Relaxed structures: MgFeNi2C

A uniaxial stress strained MgFeNi2C along [100]. Positive strain is tensile. The atoms and the rest of the lattice relaxed, so that the only stress is the imposed one.

MgFeNi2C (P4/mmm), spin-polarized, relaxed in OFR2 (VASP) (doubtful):
{"group": "P4/mmm", "cell": {"a": 3.835, "c": 3.734}, "sites": [["C", "1d", 0.5, 0.5, 0.5], ["Fe", "1c", 0.5, 0.5, 0], ["Mg", "1a", 0, 0, 0], ["Ni", "2e", 0, 0.5, 0.5]]}

MgFeNi2C (P4/mmm), -0.5% uniaxial strain along [100], spin-polarized, relaxed in PBEsol (our DFT code):
{"group": "Pmmm", "cell": {"a": 3.706, "b": 3.764, "c": 3.787}, "sites": [["C", "1h", 0.5, 0.5, 0.5], ["Fe", "1g", 0, 0.5, 0.5], ["Mg", "1a", 0, 0, 0], ["Ni", "1d", 0.5, 0, 0.5], ["Ni", "1f", 0.5, 0.5, 0]]}

MgFeNi2C (P4/mmm), -0.5% uniaxial strain along [100], spin-polarized, relaxed in r2SCAN (our DFT code) (doubtful):
{"group": "Pmmm", "cell": {"a": 3.805, "b": 3.827, "c": 3.83}, "sites": [["C", "1h", 0.5, 0.5, 0.5], ["Fe", "1d", 0.5, 0, 0.5], ["Mg", "1a", 0, 0, 0], ["Ni", "1f", 0.5, 0.5, 0], ["Ni", "1g", 0, 0.5, 0.5]]}

MgFeNi2C (P4/mmm), -1% uniaxial strain along [100], spin-polarized, relaxed in PBEsol (our DFT code):
{"group": "Pmmm", "cell": {"a": 3.71, "b": 3.745, "c": 3.792}, "sites": [["C", "1h", 0.5, 0.5, 0.5], ["Fe", "1g", 0, 0.5, 0.5], ["Mg", "1a", 0, 0, 0], ["Ni", "1d", 0.5, 0, 0.5], ["Ni", "1f", 0.5, 0.5, 0]]}

MgFeNi2C (P4/mmm), -1% uniaxial strain along [100], spin-polarized, relaxed in r2SCAN (our DFT code) (doubtful):
{"group": "Pmmm", "cell": {"a": 3.786, "b": 3.83, "c": 3.837}, "sites": [["C", "1h", 0.5, 0.5, 0.5], ["Fe", "1d", 0.5, 0, 0.5], ["Mg", "1a", 0, 0, 0], ["Ni", "1f", 0.5, 0.5, 0], ["Ni", "1g", 0, 0.5, 0.5]]}

MgFeNi2C (P4/mmm), -1.5% uniaxial strain along [100], spin-polarized, relaxed in PBEsol (our DFT code):
{"group": "Pmmm", "cell": {"a": 3.713, "b": 3.726, "c": 3.796}, "sites": [["C", "1h", 0.5, 0.5, 0.5], ["Fe", "1g", 0, 0.5, 0.5], ["Mg", "1a", 0, 0, 0], ["Ni", "1d", 0.5, 0, 0.5], ["Ni", "1f", 0.5, 0.5, 0]]}

MgFeNi2C (P4/mmm), -1.5% uniaxial strain along [100], spin-polarized, relaxed in r2SCAN (our DFT code) (doubtful):
{"group": "Pmmm", "cell": {"a": 3.767, "b": 3.834, "c": 3.844}, "sites": [["C", "1h", 0.5, 0.5, 0.5], ["Fe", "1d", 0.5, 0, 0.5], ["Mg", "1a", 0, 0, 0], ["Ni", "1f", 0.5, 0.5, 0], ["Ni", "1g", 0, 0.5, 0.5]]}

MgFeNi2C (P4/mmm), -1.5% uniaxial strain along [100], other dimensions held, spin-polarized, relaxed in PBEsol (our DFT code):
{"group": "Pmmm", "cell": {"a": 3.703, "b": 3.726, "c": 3.783}, "sites": [["C", "1h", 0.5, 0.5, 0.5], ["Fe", "1g", 0, 0.5, 0.5], ["Mg", "1a", 0, 0, 0], ["Ni", "1d", 0.5, 0, 0.5], ["Ni", "1f", 0.5, 0.5, 0]]}

MgFeNi2C (P4/mmm), -1.5% uniaxial strain along [100], other dimensions held, spin-polarized, relaxed in r2SCAN (our DFT code) (doubtful):
{"group": "Pmmm", "cell": {"a": 3.767, "b": 3.824, "c": 3.824}, "sites": [["C", "1h", 0.5, 0.5, 0.5], ["Fe", "1d", 0.5, 0, 0.5], ["Mg", "1a", 0, 0, 0], ["Ni", "1f", 0.5, 0.5, 0], ["Ni", "1g", 0, 0.5, 0.5]]}
